Computed properties of Y2AgSi (Amm2)

The starting structure is a calculated one from the Alexandria database (agm003168143).

r2SCAN: meta-GGA DFT (our DFT code), gave the structure
HSE06: hybrid DFT (our DFT code), relaxed for itself

Computing times, on virtual CPUs of a shared AMD EPYC server
Method | k-points | One run
r2SCAN (our DFT code) | 8×9×9 | 51 s on 1 CPU
MS-PBEl (VASP) | 8×9×9 | not given
SCAN (GPAW) | 8×9×9 | not given
HSE06 (our DFT code) | 7×7×7 | 65 s on 2 CPUs
HSE03 (our DFT code) | 7×7×7 | 64 s on 2 CPUs
One run is the wall time to compute the 4-atom cell from scratch, at fixed geometry with those k-points, plus any analysis of its bands, orbitals and charges, which differs between methods.

The plasma energy is the unscreened one, from the bands' slopes on the Fermi surface, which was sampled on a fine grid of its own, and not on the k-mesh. It is not the plasmon's energy, which is shifted by transitions between bands. Among metals that have been measured, Drude fits to optical data mostly come within 10% of such values for simple and noble metals. They are up to about 40% lower for transition metals and their compounds, and lower still for strongly correlated ones. The mean over directions is a root mean square. The resistivity is only the part that phonons cause in a perfect, ordered crystal, by the Boltzmann equation with harmonic phonons and no thermal expansion. In tests, half of 74 compounds measured 1.1 to 2 times r2SCAN's value, or 1.2 to 2.1 times PBEsol's, in part from their defects. A quarter measured more, carbides often several times as much, and a few about a third less than was computed. The mean over directions is the inverse of the mean conductivity, and is near a polycrystal's value. HSE06 tends to make a metal's bands too wide and its moments too large, so a GGA is often nearer to measurement.

data_Y2AgSi
_symmetry_space_group_name_H-M 'Amm2'
_symmetry_Int_Tables_number 38
_cell_length_a 4.248
_cell_length_b 4.113
_cell_length_c 10.903
_cell_angle_alpha 90
_cell_angle_beta 90
_cell_angle_gamma 90
loop_
_atom_site_label
_atom_site_fract_x
_atom_site_fract_y
_atom_site_fract_z
Si1 0.5 0 0.558
Y1 0 0 0.0009
Y2 0.5 0 0.2787
Ag1 0 0 0.7137

Property | r2SCAN | HSE06
Formation energy (eV/atom) | −0.600 | −0.600
Volume per atom (Å³) | 23.82 | 23.91
Resistivity from phonons at 300 K (mean over directions), in μΩ cm | 46.4 | n/a
Drude plasma energy (mean over directions), in eV | 2.56 | n/a

It has no band gap in r2SCAN. It has none in HSE06 or HSE03 either.

At 0 K, r2SCAN finds no imaginary vibration in a supercell of 192 atoms.